Relaxed structures: ZnSnSb2

A uniaxial stress strained ZnSnSb2 along [100]. Positive strain is tensile. The atoms and the rest of the lattice relaxed, so that the only stress is the imposed one.

ZnSnSb2 (I-42d), relaxed in r2SCAN (our DFT code):
{"group": "I-42d", "cell": {"a": 6.311, "c": 12.672}, "sites": [["Sb", "8d", 0.224, 0.75, 0.125], ["Sn", "4b", 0, 0, 0.5], ["Zn", "4a", 0, 0, 0]]}

ZnSnSb2 (I-42d), relaxed in BEEF-vdW (VASP):
{"group": "I-42d", "cell": {"a": 6.438, "c": 12.941}, "sites": [["Sb", "8d", 0.2247, 0.75, 0.125], ["Sn", "4b", 0, 0, 0.5], ["Zn", "4a", 0, 0, 0]]}

ZnSnSb2 (I-42d), relaxed in r2SCAN+SOC (our DFT code):
{"group": "I-42d", "cell": {"a": 6.313, "c": 12.677}, "sites": [["Sb", "8d", 0.2239, 0.75, 0.125], ["Sn", "4b", 0, 0, 0.5], ["Zn", "4a", 0, 0, 0]]}

ZnSnSb2 (I-42d), relaxed in HISS (our DFT code):
{"group": "I-42d", "cell": {"a": 6.287, "c": 12.593}, "sites": [["Sb", "8d", 0.2284, 0.75, 0.125], ["Sn", "4b", 0, 0, 0.5], ["Zn", "4a", 0, 0, 0]]}

ZnSnSb2 (I-42d), relaxed in vdW-DF-C09 (SIESTA):
{"group": "I-42d", "cell": {"a": 6.334, "c": 12.755}, "sites": [["Sb", "8d", 0.2239, 0.75, 0.125], ["Sn", "4b", 0, 0, 0.5], ["Zn", "4a", 0, 0, 0]]}

ZnSnSb2 (I-42d), -1.5% uniaxial strain along [100], relaxed in r2SCAN (our DFT code):
{"group": "I2_12_12_1", "cell": {"a": 6.217, "b": 6.345, "c": 12.734}, "sites": [["Sb", "4a", 0.2226, 0, 0.75], ["Sb", "4b", 0.25, 0.4746, 0.5], ["Sn", "4c", 0, 0.25, 0.1251], ["Zn", "4c", 0, 0.25, 0.6249]]}

ZnSnSb2 (I-42d), -1.5% uniaxial strain along [100], relaxed in PBEsol (VASP):
{"group": "I2_12_12_1", "cell": {"a": 6.183, "b": 6.313, "c": 12.682}, "sites": [["Sb", "4a", 0.2204, 0, 0.75], ["Sb", "4b", 0.25, 0.4726, 0.5], ["Sn", "4c", 0, 0.25, 0.1251], ["Zn", "4c", 0, 0.25, 0.6248]]}

ZnSnSb2 (I-42d), -1.5% uniaxial strain along [100], relaxed in LDA (our DFT code):
{"group": "I2_12_12_1", "cell": {"a": 6.115, "b": 6.243, "c": 12.544}, "sites": [["Sb", "4a", 0.2193, 0, 0.75], ["Sb", "4b", 0.25, 0.4714, 0.5], ["Sn", "4c", 0, 0.25, 0.1251], ["Zn", "4c", 0, 0.25, 0.6249]]}

ZnSnSb2 (I-42d), -1.5% uniaxial strain along [100], relaxed in BEEF-vdW (VASP):
{"group": "I2_12_12_1", "cell": {"a": 6.342, "b": 6.474, "c": 13.003}, "sites": [["Sb", "4a", 0.2232, 0, 0.75], ["Sb", "4b", 0.25, 0.4754, 0.5], ["Sn", "4c", 0, 0.25, 0.1252], ["Zn", "4c", 0, 0.25, 0.6248]]}

ZnSnSb2 (I-42d), -1.5% uniaxial strain along [100], relaxed in r2SCAN+SOC (our DFT code):
{"group": "I2_12_12_1", "cell": {"a": 6.218, "b": 6.347, "c": 12.738}, "sites": [["Sb", "4a", 0.2225, 0, 0.75], ["Sb", "4b", 0.25, 0.4745, 0.5], ["Sn", "4c", 0, 0.25, 0.1251], ["Zn", "4c", 0, 0.25, 0.6249]]}

ZnSnSb2 (I-42d), -1.5% uniaxial strain along [100], relaxed in HSE06 (our DFT code):
{"group": "I2_12_12_1", "cell": {"a": 6.229, "b": 6.359, "c": 12.743}, "sites": [["Sb", "4a", 0.2261, 0, 0.75], ["Sb", "4b", 0.25, 0.4783, 0.5], ["Sn", "4c", 0, 0.25, 0.1252], ["Zn", "4c", 0, 0.25, 0.6248]]}

ZnSnSb2 (I-42d), -1.5% uniaxial strain along [100], relaxed in HISS (our DFT code):
{"group": "I2_12_12_1", "cell": {"a": 6.192, "b": 6.32, "c": 12.654}, "sites": [["Sb", "4a", 0.2269, 0, 0.75], ["Sb", "4b", 0.25, 0.479, 0.5], ["Sn", "4c", 0, 0.25, 0.1252], ["Zn", "4c", 0, 0.25, 0.6248]]}

ZnSnSb2 (I-42d), -1.5% uniaxial strain along [100], relaxed in vdW-DF-C09 (SIESTA):
{"group": "I2_12_12_1", "cell": {"a": 6.239, "b": 6.371, "c": 12.824}, "sites": [["Sb", "4a", 0.2214, 0, 0.75], ["Sb", "4b", 0.25, 0.4752, 0.5], ["Sn", "4c", 0, 0.25, 0.1256], ["Zn", "4c", 0, 0.25, 0.6243]]}

ZnSnSb2 (I-42d), +1.5% uniaxial strain along [100], relaxed in r2SCAN (our DFT code):
{"group": "I2_12_12_1", "cell": {"a": 6.279, "b": 6.406, "c": 12.615}, "sites": [["Sb", "4a", 0.2234, 0.5, 0.75], ["Sb", "4b", 0.25, 0.0245, 0.5], ["Sn", "4c", 0, 0.25, 0.1252], ["Zn", "4c", 0, 0.25, 0.6248]]}

ZnSnSb2 (I-42d), +1.5% uniaxial strain along [100], relaxed in PBEsol (VASP):
{"group": "I2_12_12_1", "cell": {"a": 6.243, "b": 6.371, "c": 12.558}, "sites": [["Sb", "4a", 0.2213, 0.5, 0.75], ["Sb", "4b", 0.25, 0.0266, 0.5], ["Sn", "4c", 0, 0.25, 0.1251], ["Zn", "4c", 0, 0.25, 0.6249]]}

ZnSnSb2 (I-42d), +1.5% uniaxial strain along [100], relaxed in LDA (our DFT code):
{"group": "I2_12_12_1", "cell": {"a": 6.173, "b": 6.301, "c": 12.422}, "sites": [["Sb", "4a", 0.2201, 0.5, 0.75], ["Sb", "4b", 0.25, 0.0278, 0.5], ["Sn", "4c", 0, 0.25, 0.1251], ["Zn", "4c", 0, 0.25, 0.6249]]}

ZnSnSb2 (I-42d), +1.5% uniaxial strain along [100], relaxed in BEEF-vdW (VASP):
{"group": "I2_12_12_1", "cell": {"a": 6.405, "b": 6.535, "c": 12.883}, "sites": [["Sb", "4a", 0.2241, 0.5, 0.75], ["Sb", "4b", 0.25, 0.0238, 0.5], ["Sn", "4c", 0, 0.25, 0.1252], ["Zn", "4c", 0, 0.25, 0.6248]]}

ZnSnSb2 (I-42d), +1.5% uniaxial strain along [100], relaxed in r2SCAN+SOC (our DFT code):
{"group": "I2_12_12_1", "cell": {"a": 6.281, "b": 6.408, "c": 12.618}, "sites": [["Sb", "4a", 0.2234, 0.5, 0.75], ["Sb", "4b", 0.25, 0.0247, 0.5], ["Sn", "4c", 0, 0.25, 0.1251], ["Zn", "4c", 0, 0.25, 0.6249]]}

ZnSnSb2 (I-42d), +1.5% uniaxial strain along [100], relaxed in HSE06 (our DFT code):
{"group": "I2_12_12_1", "cell": {"a": 6.295, "b": 6.419, "c": 12.624}, "sites": [["Sb", "4a", 0.2272, 0.5, 0.75], ["Sb", "4b", 0.25, 0.0208, 0.5], ["Sn", "4c", 0, 0.25, 0.1252], ["Zn", "4c", 0, 0.25, 0.6248]]}

ZnSnSb2 (I-42d), +1.5% uniaxial strain along [100], relaxed in HISS (our DFT code):
{"group": "I2_12_12_1", "cell": {"a": 6.258, "b": 6.381, "c": 12.537}, "sites": [["Sb", "4a", 0.228, 0.5, 0.75], ["Sb", "4b", 0.25, 0.0202, 0.5], ["Sn", "4c", 0, 0.25, 0.1251], ["Zn", "4c", 0, 0.25, 0.6248]]}

ZnSnSb2 (I-42d), +1.5% uniaxial strain along [100], relaxed in vdW-DF-C09 (SIESTA):
{"group": "I2_12_12_1", "cell": {"a": 6.296, "b": 6.429, "c": 12.684}, "sites": [["Sb", "4a", 0.2226, 0.5, 0.75], ["Sb", "4b", 0.25, 0.0241, 0.5], ["Sn", "4c", 0, 0.25, 0.1255], ["Zn", "4c", 0, 0.25, 0.6244]]}

ZnSnSb2 (I-42d), +3% uniaxial strain along [100], relaxed in r2SCAN (our DFT code):
{"group": "I2_12_12_1", "cell": {"a": 6.249, "b": 6.501, "c": 12.56}, "sites": [["Sb", "4a", 0.2229, 0.5, 0.75], ["Sb", "4b", 0.25, 0.0232, 0.5], ["Sn", "4c", 0, 0.25, 0.1253], ["Zn", "4c", 0, 0.25, 0.6247]]}

ZnSnSb2 (I-42d), +3% uniaxial strain along [100], relaxed in PBEsol (VASP):
{"group": "I2_12_12_1", "cell": {"a": 6.21, "b": 6.465, "c": 12.501}, "sites": [["Sb", "4a", 0.2206, 0.5, 0.75], ["Sb", "4b", 0.25, 0.0252, 0.5], ["Sn", "4c", 0, 0.25, 0.1253], ["Zn", "4c", 0, 0.25, 0.6247]]}

ZnSnSb2 (I-42d), +3% uniaxial strain along [100], relaxed in LDA (our DFT code):
{"group": "I2_12_12_1", "cell": {"a": 6.141, "b": 6.394, "c": 12.365}, "sites": [["Sb", "4a", 0.2194, 0.5, 0.75], ["Sb", "4b", 0.25, 0.0265, 0.5], ["Sn", "4c", 0, 0.25, 0.1253], ["Zn", "4c", 0, 0.25, 0.6247]]}

ZnSnSb2 (I-42d), +3% uniaxial strain along [100], relaxed in BEEF-vdW (VASP):
{"group": "I2_12_12_1", "cell": {"a": 6.373, "b": 6.631, "c": 12.828}, "sites": [["Sb", "4a", 0.2234, 0.5, 0.75], ["Sb", "4b", 0.25, 0.0223, 0.5], ["Sn", "4c", 0, 0.25, 0.1253], ["Zn", "4c", 0, 0.25, 0.6246]]}

ZnSnSb2 (I-42d), +3% uniaxial strain along [100], relaxed in r2SCAN+SOC (our DFT code):
{"group": "I2_12_12_1", "cell": {"a": 6.25, "b": 6.502, "c": 12.563}, "sites": [["Sb", "4a", 0.2228, 0.5, 0.75], ["Sb", "4b", 0.25, 0.0234, 0.5], ["Sn", "4c", 0, 0.25, 0.1253], ["Zn", "4c", 0, 0.25, 0.6247]]}

ZnSnSb2 (I-42d), +3% uniaxial strain along [100], relaxed in HSE06 (our DFT code):
{"group": "I2_12_12_1", "cell": {"a": 6.265, "b": 6.514, "c": 12.568}, "sites": [["Sb", "4a", 0.2267, 0.5, 0.75], ["Sb", "4b", 0.25, 0.0193, 0.5], ["Sn", "4c", 0, 0.25, 0.1254], ["Zn", "4c", 0, 0.25, 0.6246]]}

ZnSnSb2 (I-42d), +3% uniaxial strain along [100], relaxed in HISS (our DFT code):
{"group": "I2_12_12_1", "cell": {"a": 6.228, "b": 6.475, "c": 12.484}, "sites": [["Sb", "4a", 0.2275, 0.5, 0.75], ["Sb", "4b", 0.25, 0.0188, 0.5], ["Sn", "4c", 0, 0.25, 0.1253], ["Zn", "4c", 0, 0.25, 0.6246]]}

ZnSnSb2 (I-42d), +3% uniaxial strain along [100], relaxed in vdW-DF-C09 (SIESTA):
{"group": "I2_12_12_1", "cell": {"a": 6.258, "b": 6.524, "c": 12.63}, "sites": [["Sb", "4a", 0.2217, 0.5, 0.75], ["Sb", "4b", 0.25, 0.0225, 0.5], ["Sn", "4c", 0, 0.25, 0.1258], ["Zn", "4c", 0, 0.25, 0.6241]]}

ZnSnSb2 (I-42d), +3% uniaxial strain along [100], other dimensions held, relaxed in r2SCAN (our DFT code):
{"group": "I2_12_12_1", "cell": {"a": 6.311, "b": 6.501, "c": 12.674}, "sites": [["Sb", "4a", 0.2239, 0.5, 0.75], ["Sb", "4b", 0.25, 0.0231, 0.5], ["Sn", "4c", 0, 0.25, 0.1252], ["Zn", "4c", 0, 0.25, 0.6248]]}

ZnSnSb2 (I-42d), +3% uniaxial strain along [100], other dimensions held, relaxed in PBEsol (VASP):
{"group": "I2_12_12_1", "cell": {"a": 6.277, "b": 6.465, "c": 12.619}, "sites": [["Sb", "4a", 0.2217, 0.5, 0.75], ["Sb", "4b", 0.25, 0.0252, 0.5], ["Sn", "4c", 0, 0.25, 0.1252], ["Zn", "4c", 0, 0.25, 0.6248]]}

ZnSnSb2 (I-42d), +3% uniaxial strain along [100], other dimensions held, relaxed in LDA (our DFT code):
{"group": "I2_12_12_1", "cell": {"a": 6.208, "b": 6.394, "c": 12.482}, "sites": [["Sb", "4a", 0.2205, 0.5, 0.75], ["Sb", "4b", 0.25, 0.0265, 0.5], ["Sn", "4c", 0, 0.25, 0.1252], ["Zn", "4c", 0, 0.25, 0.6248]]}

ZnSnSb2 (I-42d), +3% uniaxial strain along [100], other dimensions held, relaxed in BEEF-vdW (VASP):
{"group": "I2_12_12_1", "cell": {"a": 6.438, "b": 6.631, "c": 12.941}, "sites": [["Sb", "4a", 0.2246, 0.5, 0.75], ["Sb", "4b", 0.25, 0.0223, 0.5], ["Sn", "4c", 0, 0.25, 0.1252], ["Zn", "4c", 0, 0.25, 0.6248]]}

ZnSnSb2 (I-42d), +3% uniaxial strain along [100], other dimensions held, relaxed in r2SCAN+SOC (our DFT code):
{"group": "I2_12_12_1", "cell": {"a": 6.313, "b": 6.502, "c": 12.677}, "sites": [["Sb", "4a", 0.2239, 0.5, 0.75], ["Sb", "4b", 0.25, 0.0233, 0.5], ["Sn", "4c", 0, 0.25, 0.1252], ["Zn", "4c", 0, 0.25, 0.6248]]}

ZnSnSb2 (I-42d), +3% uniaxial strain along [100], other dimensions held, relaxed in HSE06 (our DFT code):
{"group": "I2_12_12_1", "cell": {"a": 6.324, "b": 6.514, "c": 12.687}, "sites": [["Sb", "4a", 0.228, 0.5, 0.75], ["Sb", "4b", 0.25, 0.019, 0.5], ["Sn", "4c", 0, 0.25, 0.1253], ["Zn", "4c", 0, 0.25, 0.6246]]}

ZnSnSb2 (I-42d), +3% uniaxial strain along [100], other dimensions held, relaxed in HISS (our DFT code):
{"group": "I2_12_12_1", "cell": {"a": 6.287, "b": 6.475, "c": 12.596}, "sites": [["Sb", "4a", 0.2285, 0.5, 0.75], ["Sb", "4b", 0.25, 0.0187, 0.5], ["Sn", "4c", 0, 0.25, 0.1252], ["Zn", "4c", 0, 0.25, 0.6247]]}

ZnSnSb2 (I-42d), +3% uniaxial strain along [100], other dimensions held, relaxed in vdW-DF-C09 (SIESTA):
{"group": "I2_12_12_1", "cell": {"a": 6.334, "b": 6.524, "c": 12.755}, "sites": [["Sb", "4a", 0.2235, 0.5, 0.75], ["Sb", "4b", 0.25, 0.0224, 0.5], ["Sn", "4c", 0, 0.25, 0.1255], ["Zn", "4c", 0, 0.25, 0.6243]]}
